Computed properties of Al8PAs6Sb (R3m)

The starting structure is that of AlAs (F-43m), with 1/8 of the As replaced by Sb and 1/8 of the As replaced by P in one ordered arrangement.

r2SCAN: meta-GGA DFT, gave the structure
HSE06: hybrid DFT, at the r2SCAN geometry

Computing times, on virtual CPUs of a shared AMD EPYC server
Method | k-points | One run
r2SCAN | 8×8×8 | 3 min on 2 CPUs
HSE06 | 4×4×4 | 75 s on 4 CPUs
PBEsol0 | 4×4×4 | 2 min on 4 CPUs
One run is the wall time to compute the 16-atom cell from scratch, at fixed geometry with those k-points, plus any analysis of its bands, orbitals and charges, which differs between methods.

Spin-orbit coupling is left out of the properties listed below, though the crystal holds Sb. The formation energy's elemental references include orthorhombic P. For the thermal conductivity, force constants were fitted to randomly displaced supercells, with k-meshes of their own, for the phonons' Boltzmann equation with three-phonon, four-phonon and isotope scattering. The crystal is perfect, ordered and at its 0 K volume, and conduction and scattering by electrons are left out. With r2SCAN or PBEsol, half of about 90 measured crystals came within a fifth and nine in ten within a factor of 2, not counting the softest and most anharmonic, for which no value is given. A random alloy can conduct several times less than an ordered one, and tens of times less if its masses differ widely. A learned potential lacks long-range dipole forces, and is typically 10 to 25% from DFT.

The crystal is trigonal (R3m). Its primitive cell in fractional coordinates:
a, b, c = 4.039, 4.039, 26.532 Å; α, β, γ = 94.37°, 90°, 120°
Al 0.9978 0.9957 0.9935
Al 0.6233 0.2466 0.8698
Al 0.2487 0.4974 0.7462
Al 0.8763 0.7527 0.629
Al 0.5018 0.0035 0.5053
Al 0.1272 0.2544 0.3816
Al 0.7527 0.5055 0.2582
Al 0.3724 0.7448 0.1172
P 0.9063 0.8126 0.7189
As 0.6543 0.3086 0.9629
As 0.2797 0.5595 0.8392
As 0.5328 0.0655 0.5983
As 0.1582 0.3164 0.4746
As 0.7837 0.5674 0.3511
As 0.0289 0.0577 0.0866
Sb 0.4058 0.8117 0.2175

At 0 K, r2SCAN finds no imaginary vibration at the zone centre.

Band gap (eV): r2SCAN gives 0.68, HSE06 gives 0.98
Formation energy (eV/atom): r2SCAN gives −0.577
Volume per atom (Å³): r2SCAN gives 23.34
Mean lattice thermal conductivity at 300 K (W/(m K)): r2SCAN gives 42.1

In r2SCAN the gap is indirect; the valence edge is mainly Sb p; the conduction edge is mainly Al p. The hybrid PBEsol0 in a DFT program disagrees on the band gap, giving 1.57 eV. PBEsol in a DFT program disagrees on the band gap, giving 0.30 eV.